Monoclinic Sn2Cr3Te8 from first principles

This crystal was built from Sn2Cr3Se8 (C2/m) by replacing Se by Te.

We optimised the atoms and lattice with plane-wave PBEsol in GPAW, keeping the symmetry. We then ran the hybrid HSE06 (VASP) and r2SCAN (VASP) on the result. For comparison we relaxed it with the machine-learned potential MACE-MPA-0.

Computing times, on virtual CPUs of a shared Intel Xeon server
Method | k-points | One run
PBEsol (GPAW) | 5×5×6 | 8.3 min on 8 CPUs
r2SCAN (VASP) | 5×5×6 | not given
M06-SX (VASP) | 3×3×3 | not given
HSE06 (VASP) | 3×3×3 | not given
MACE-MPA-0 | n/a | under 1 s on 1 CPU
PBEsol+DMFT (w2dynamics) | 6×6×6 | not given
One run is the wall time to compute the 13-atom cell from scratch, at fixed geometry with those k-points, plus any analysis of its bands, orbitals and charges, which differs between methods. DMFT's k-points and times are for primitive cells, which can have fewer atoms, and one run covers its bands and all the iterations of its loop.

The density of states is a broadened average over interpolated bands, and can be 20% or more from the value at the Fermi level itself. The spins were started parallel, and another order may lie lower.

data_Sn2Cr3Te8
_symmetry_space_group_name_H-M 'C2/m'
_symmetry_Int_Tables_number 12
_cell_length_a 14.81
_cell_length_b 7.747
_cell_length_c 6.644
_cell_angle_alpha 90
_cell_angle_beta 108.58
_cell_angle_gamma 90
loop_
_atom_site_label
_atom_site_fract_x
_atom_site_fract_y
_atom_site_fract_z
Cr1 0 0 0
Cr2 0 0.2555 0.5
Te1 0.1051 0 0.7357
Te2 0.3883 0 0.2541
Te3 0.103 0.2574 0.2339
Sn1 0.2422 0 0.4629

At 0 K, MACE-MPA-0 finds no imaginary vibration at the zone centre.

Property | Method and value
Formation energy (eV/atom) | PBEsol gives −0.140, MACE-MPA-0 gives −0.208
Spin moment per atom (μB) | PBEsol gives 0.60, HSE06 gives 0.68, r2SCAN gives 0.63
Volume per atom (Å³) | PBEsol gives 27.79, MACE-MPA-0 gives 30.34
Bulk modulus (GPa) | MACE-MPA-0 gives 25
Density of states within 0.4 eV of E_F (states/eV per atom) | PBEsol gives 0.46, r2SCAN gives 0.39

It has no band gap in PBEsol, and the states at the Fermi level are mainly Te p and Cr d. Dynamical mean-field theory (PBEsol+DMFT in w2dynamics; U = 4.5 eV and J = 0.7 eV on Cr d; a static U of 2 eV on Te p) describes the paramagnet at 600 K. Such results depend on U and J, and some true Mott insulators stay metals. The paramagnet is a bad metal, in which d electrons of Cr scatter too strongly to form quasiparticles, so it has no mass enhancement. It has unscreened d moments of up to 3.3 μB.